Relaxed structures: NiCu

Biaxial strain was applied to NiCu in the (0001) plane. Positive strain is tensile. The atoms and the rest of the lattice relaxed, so that the only stress is the imposed one.

NiCu (P-6m2), -1% biaxial strain in the (0001) plane, relaxed in PBEsol (GPAW) (doubtful):
{"group": "P-6m2", "cell": {"a": 2.45, "c": 20.64}, "sites": [["Cu", "1b", 0, 0, 0.5], ["Cu", "2g", 0, 0, 0.1], ["Cu", "2h", "1/3", "2/3", 0.3975], ["Ni", "1c", "1/3", "2/3", 0], ["Ni", "2g", 0, 0, 0.2976], ["Ni", "2h", "1/3", "2/3", 0.2003]]}

NiCu (P-6m2), -2% biaxial strain in the (0001) plane, relaxed in PBEsol (GPAW) (doubtful):
{"group": "P-6m2", "cell": {"a": 2.425, "c": 20.775}, "sites": [["Cu", "1b", 0, 0, 0.5], ["Cu", "2g", 0, 0, 0.1], ["Cu", "2h", "1/3", "2/3", 0.3975], ["Ni", "1c", "1/3", "2/3", 0], ["Ni", "2g", 0, 0, 0.2976], ["Ni", "2h", "1/3", "2/3", 0.2002]]}

NiCu (P-6m2), -3% biaxial strain in the (0001) plane, relaxed in PBEsol (GPAW) (doubtful):
{"group": "P-6m2", "cell": {"a": 2.4, "c": 20.909}, "sites": [["Cu", "1b", 0, 0, 0.5], ["Cu", "2g", 0, 0, 0.1], ["Cu", "2h", "1/3", "2/3", 0.3975], ["Ni", "1c", "1/3", "2/3", 0], ["Ni", "2g", 0, 0, 0.2976], ["Ni", "2h", "1/3", "2/3", 0.2001]]}

NiCu (P-6m2), -3% biaxial strain in the (0001) plane, other dimensions held, relaxed in PBEsol (GPAW) (doubtful):
{"group": "P-6m2", "cell": {"a": 2.4, "c": 20.504}, "sites": [["Cu", "1b", 0, 0, 0.5], ["Cu", "2g", 0, 0, 0.1], ["Cu", "2h", "1/3", "2/3", 0.3978], ["Ni", "1c", "1/3", "2/3", 0], ["Ni", "2g", 0, 0, 0.2979], ["Ni", "2h", "1/3", "2/3", 0.2002]]}
